Relaxed structures from a DFT study of Al on Nb's site in LiNbO3 (R3c)

They can include metastable forms and reference structures, such as a clean host or a free molecule. Learned potentials proposed many of the starting structures, and made any amorphous part.

A periodic cell (AlLi16Nb15O48, charge +1, atomic moments summing to 0.9 μB), relaxed in r2SCAN:
80
Lattice="-5.1376 -8.8986 0 -10.2753 0 0 -5.1376 -2.9662 -9.2559" pbc="T T T"
Li -17.978 -7.445 -9.218
Li -12.796 -7.385 -9.229
Nb -18.052 -10.398 -8.553
Nb -10.246 -5.927 -8.552
Nb -12.845 -10.391 -8.52
Nb -15.405 -5.951 -8.548
O -9.443 -10.714 -7.696
O -14.545 -10.55 -7.664
O -17.347 -8.865 -7.659
O -14.404 -7.31 -7.66
O -9.283 -7.315 -7.677
O -11.933 -6.182 -7.676
O -6.808 -6.137 -7.683
O -11.886 -2.857 -7.702
O -6.758 -2.887 -7.658
O -12.119 -8.905 -7.59
O -14.708 -4.451 -7.592
O -9.634 -4.398 -7.634
Li -10.211 -8.916 -7.068
Li -12.785 -4.542 -7.071
Li -15.439 -8.888 -6.931
Li -7.766 -4.481 -6.905
Al -5.326 -3.225 -6.658
Nb -10.337 -2.903 -6.253
Nb -12.839 -7.425 -6.227
Nb -7.702 -7.421 -6.243
O -6.216 -4.294 -5.461
O -16.145 -10.281 -5.362
O -13.842 -8.79 -5.357
O -16.303 -7.575 -5.35
O -8.43 -5.889 -5.394
O -13.506 -5.843 -5.361
O -11.471 -4.225 -5.395
O -8.707 -8.771 -5.332
O -11.169 -7.691 -5.327
O -8.713 -3.141 -5.326
O -4.157 -2.588 -5.29
O -5.3 -1.84 -5.252
Li -5.145 -5.827 -4.704
Li -10.184 -5.852 -4.594
Li -7.663 -10.268 -4.472
Li -7.92 -1.512 -4.483
Nb -7.604 -4.447 -4.037
Nb -15.403 -8.853 -3.915
Nb -10.189 -8.81 -3.848
Nb -12.768 -4.568 -3.845
O -11.912 -9.141 -3.121
O -6.683 -5.817 -3.073
O -9.364 -4.695 -3.085
O -4.25 -4.605 -3.107
O -12.202 -2.925 -3.072
O -7.031 -2.898 -3.077
O -9.279 -1.349 -3.061
O -6.795 -9.086 -3.025
O -14.691 -7.349 -3.027
O -9.503 -7.349 -2.963
O -11.827 -5.898 -3.007
O -4.117 -1.314 -2.968
Li -10.236 -2.991 -2.395
Li -7.622 -7.409 -2.263
Li -5.112 -2.954 -2.326
Li -12.805 -7.478 -2.23
Nb -10.187 -5.886 -1.561
Nb -5.149 -5.911 -1.625
Nb -7.682 -1.514 -1.628
Nb -2.549 -1.482 -1.571
O -13.486 -8.827 -0.799
O -5.811 -4.372 -0.753
O -8.374 -8.84 -0.701
O -6.137 -7.269 -0.732
O -11.241 -7.248 -0.727
O -13.752 -6.111 -0.723
O -8.545 -6.077 -0.657
O -10.959 -4.366 -0.737
O -3.539 -2.858 -0.706
O -8.681 -2.847 -0.72
O -11.135 -1.651 -0.716
O -6.023 -1.666 -0.722
Li -15.378 -8.86 -0.159
Li -10.311 -8.862 -0.008
